Relaxed structures: TiNbV

One point defect at a time was put into TiNbV: V vacancy; Nb vacancy; O interstitial. The perfect cell has 24 atoms. Its lattice was held, and the atoms relaxed.

TiNbV (P4/nmm), relaxed in r2SCAN+D3(BJ)-ATM:
{"group": "P4/nmm", "origin": 2, "cell": {"a": 3.188, "c": 9.45}, "sites": [["Nb", "2c", 0.25, 0.25, 0.5856], ["Ti", "2c", 0.25, 0.25, 0.2348], ["V", "2c", 0.25, 0.25, 0.9415]]}

A neutral V vacancy in TiNbV (P4/nmm), 24-atom cell, relaxed in r2SCAN:
{"group": "I4mm", "cell": {"a": 6.4, "c": 18.967}, "sites": [["Nb", "2a", 0, 0, 0.2851], ["Nb", "2a", 0, 0, 0.7987], ["Nb", "4b", 0, 0.5, 0.2953], ["Nb", "8c", 0.248, 0.248, 0.7067], ["Ti", "2a", 0, 0, 0.117], ["Ti", "2a", 0, 0, 0.6173], ["Ti", "4b", 0, 0.5, 0.1149], ["Ti", "8c", 0.2388, 0.2388, 0.3854], ["V", "2a", 0, 0, 0.9675], ["V", "4b", 0, 0.5, 0.4725], ["V", "8c", 0.2466, 0.2466, 0.0278]]}

A neutral V vacancy in TiNbV (P4/nmm), 24-atom cell, relaxed in PBEsol:
{"group": "I4mm", "cell": {"a": 6.321, "c": 18.833}, "sites": [["Nb", "2a", 0, 0, 0.2857], ["Nb", "2a", 0, 0, 0.7991], ["Nb", "4b", 0, 0.5, 0.295], ["Nb", "8c", 0.2478, 0.2478, 0.7065], ["Ti", "2a", 0, 0, 0.1172], ["Ti", "2a", 0, 0, 0.6179], ["Ti", "4b", 0, 0.5, 0.1152], ["Ti", "8c", 0.2381, 0.2381, 0.3851], ["V", "2a", 0, 0, 0.9651], ["V", "4b", 0, 0.5, 0.4712], ["V", "8c", 0.2434, 0.2434, 0.0291]]}

A neutral V vacancy in TiNbV (P4/nmm), 24-atom cell, relaxed in r2SCAN+D3(BJ)-ATM:
{"group": "I4mm", "cell": {"a": 6.376, "c": 18.9}, "sites": [["Nb", "2a", 0, 0, 0.2852], ["Nb", "2a", 0, 0, 0.7991], ["Nb", "4b", 0, 0.5, 0.2954], ["Nb", "8c", 0.248, 0.248, 0.7065], ["Ti", "2a", 0, 0, 0.1168], ["Ti", "2a", 0, 0, 0.6171], ["Ti", "4b", 0, 0.5, 0.1149], ["Ti", "8c", 0.2382, 0.2382, 0.3856], ["V", "2a", 0, 0, 0.9673], ["V", "4b", 0, 0.5, 0.4723], ["V", "8c", 0.2475, 0.2475, 0.0278]]}

A neutral Nb vacancy in TiNbV (P4/nmm), 24-atom cell, relaxed in r2SCAN:
{"group": "I4mm", "cell": {"a": 6.4, "c": 18.967}, "sites": [["Nb", "2a", 0, 0, 0.7953], ["Nb", "4b", 0, 0.5, 0.2931], ["Nb", "8c", 0.2435, 0.2435, 0.2102], ["Ti", "2a", 0, 0, 0.1116], ["Ti", "2a", 0, 0, 0.6182], ["Ti", "4b", 0, 0.5, 0.1186], ["Ti", "8c", 0.2468, 0.2468, 0.3817], ["V", "2a", 0, 0, 0.4763], ["V", "2a", 0, 0, 0.9619], ["V", "4b", 0, 0.5, 0.4674], ["V", "8c", 0.2486, 0.2486, 0.0295]]}

A neutral Nb vacancy in TiNbV (P4/nmm), 24-atom cell, relaxed in PBEsol:
{"group": "I4mm", "cell": {"a": 6.321, "c": 18.833}, "sites": [["Nb", "2a", 0, 0, 0.7948], ["Nb", "4b", 0, 0.5, 0.2932], ["Nb", "8c", 0.2441, 0.2441, 0.21], ["Ti", "2a", 0, 0, 0.1124], ["Ti", "2a", 0, 0, 0.6183], ["Ti", "4b", 0, 0.5, 0.119], ["Ti", "8c", 0.246, 0.246, 0.3811], ["V", "2a", 0, 0, 0.4754], ["V", "2a", 0, 0, 0.9621], ["V", "4b", 0, 0.5, 0.4664], ["V", "8c", 0.2484, 0.2484, 0.0305]]}

A neutral Nb vacancy in TiNbV (P4/nmm), 24-atom cell, relaxed in r2SCAN+D3(BJ)-ATM:
{"group": "I4mm", "cell": {"a": 6.376, "c": 18.9}, "sites": [["Nb", "2a", 0, 0, 0.7957], ["Nb", "4b", 0, 0.5, 0.2932], ["Nb", "8c", 0.2432, 0.2432, 0.2102], ["Ti", "2a", 0, 0, 0.1116], ["Ti", "2a", 0, 0, 0.6182], ["Ti", "4b", 0, 0.5, 0.1184], ["Ti", "8c", 0.2458, 0.2458, 0.3816], ["V", "2a", 0, 0, 0.4763], ["V", "2a", 0, 0, 0.9616], ["V", "4b", 0, 0.5, 0.4672], ["V", "8c", 0.2485, 0.2485, 0.0296]]}

A neutral O interstitial in TiNbV (P4/nmm), 24-atom cell, relaxed in r2SCAN:
{"group": "Imm2", "cell": {"a": 6.4, "b": 6.4, "c": 18.967}, "sites": [["Nb", "4c", 0.2411, 0, 0.0493], ["Nb", "4c", 0.2496, 0.5, 0.0395], ["Nb", "4d", 0, 0.2491, 0.9583], ["Nb", "4d", 0, 0.3014, 0.4556], ["O", "2a", 0, 0, 0.4493], ["Ti", "4c", 0.2343, 0, 0.8633], ["Ti", "4c", 0.2447, 0, 0.3702], ["Ti", "4d", 0, 0.2461, 0.6329], ["Ti", "4d", 0, 0.2598, 0.1346], ["V", "4c", 0.2482, 0.5, 0.2202], ["V", "4c", 0.2489, 0.5, 0.7195], ["V", "4d", 0, 0.2484, 0.28], ["V", "4d", 0, 0.2576, 0.7804]]}

A neutral O interstitial in TiNbV (P4/nmm), 24-atom cell, relaxed in PBEsol:
{"group": "Imm2", "cell": {"a": 6.321, "b": 6.321, "c": 18.833}, "sites": [["Nb", "4c", 0.2409, 0, 0.0505], ["Nb", "4c", 0.2497, 0.5, 0.0397], ["Nb", "4d", 0, 0.2492, 0.9583], ["Nb", "4d", 0, 0.3024, 0.4557], ["O", "2a", 0, 0, 0.4485], ["Ti", "4c", 0.2325, 0, 0.8634], ["Ti", "4c", 0.2458, 0, 0.3697], ["Ti", "4d", 0, 0.2456, 0.6328], ["Ti", "4d", 0, 0.2598, 0.1343], ["V", "4c", 0.2477, 0.5, 0.2185], ["V", "4c", 0.2485, 0.5, 0.7186], ["V", "4d", 0, 0.2484, 0.2809], ["V", "4d", 0, 0.2577, 0.7816]]}

A neutral O interstitial in TiNbV (P4/nmm), 24-atom cell, relaxed in r2SCAN+D3(BJ)-ATM:
{"group": "Imm2", "cell": {"a": 6.376, "b": 6.376, "c": 18.9}, "sites": [["Nb", "4c", 0.2409, 0, 0.0496], ["Nb", "4c", 0.2496, 0.5, 0.0396], ["Nb", "4d", 0, 0.2492, 0.9582], ["Nb", "4d", 0, 0.3019, 0.4555], ["O", "2a", 0, 0, 0.4492], ["Ti", "4c", 0.2338, 0, 0.8632], ["Ti", "4c", 0.2449, 0, 0.37], ["Ti", "4d", 0, 0.2459, 0.6329], ["Ti", "4d", 0, 0.2598, 0.1347], ["V", "4c", 0.2482, 0.5, 0.2199], ["V", "4c", 0.249, 0.5, 0.7193], ["V", "4d", 0, 0.2486, 0.2802], ["V", "4d", 0, 0.2576, 0.7805]]}
